Crystal record: Bi3PO7 (P-1)

This crystal was derived from Bi3SbO7 (P-1) by replacing Sb by P.

Method
The geometry is from PBE (VASP, 520 eV cutoff) under symmetry constraints. Single-point runs followed with the hybrid HSE06@PBE (GPAW). Values from the machine-learned potential SevenNet-0+D3(BJ) follow a separate relaxation.

Computing times, on virtual CPUs of a shared server
Method | k-points | One run
PBE (VASP) | 4×4×3 | not given
mBJ (VASP) | 4×4×3 | not given
HSE06@PBE (GPAW) | 2×2×2 | 5.4 min on 6 CPUs
SevenNet-0+D3(BJ) | n/a | under 1 s on 1 CPU
One run is the wall time to compute the 22-atom cell from scratch, at fixed geometry with those k-points, plus any analysis of its bands, orbitals and charges, which differs between methods.

A machine-learned potential finds that this structure, once disturbed, distorts and gains at least 19 meV per atom. The HSE06@PBE k-mesh misses a band edge, which was reached by a step of 0.12 eV along the PBE bands. Spin-orbit coupling is left out of the properties listed below, though the crystal holds Bi. The formation energy's elemental references include orthorhombic P.

Structure
The crystal is triclinic, P-1 (No. 2), with a = 6.173 Å, b = 7.203 Å, c = 7.445 Å, α = 74.6°, β = 88.9°, γ = 74.4°. Its sites are O 2i (0.442, 0.377, 0.169), 2i (0.229, 0.083, 0.950), 2i (0.255, 0.044, 0.516), 2i (0.456, 0.343, 0.657), 2i (0.158, 0.762, 0.026), 2i (0.113, 0.751, 0.597), 2i (0.080, 0.948, 0.269); P 1b (0, 0, 1/2), 1a (0, 0, 0); Bi 2i (0.483, 0.012, 0.251), 2i (0.743, 0.477, 0.133), 2i (0.220, 0.603, 0.348).

Stability
At 0 K, SevenNet-0+D3(BJ) finds it unstable, with imaginary vibration at the zone centre (down to 264i cm⁻¹).

Properties
Property | PBE | HSE06@PBE | SevenNet-0+D3(BJ)
Band gap (eV) | 2.17 | 3.41 | n/a
Formation energy (eV/atom) | −1.403 | n/a | −1.531
Volume per atom (Å³) | 13.95 | n/a | 13.10
Bulk modulus (GPa) | n/a | n/a | 89

In PBE the gap is indirect; the valence edge is mainly O p; the conduction edge is mainly Bi p and O p.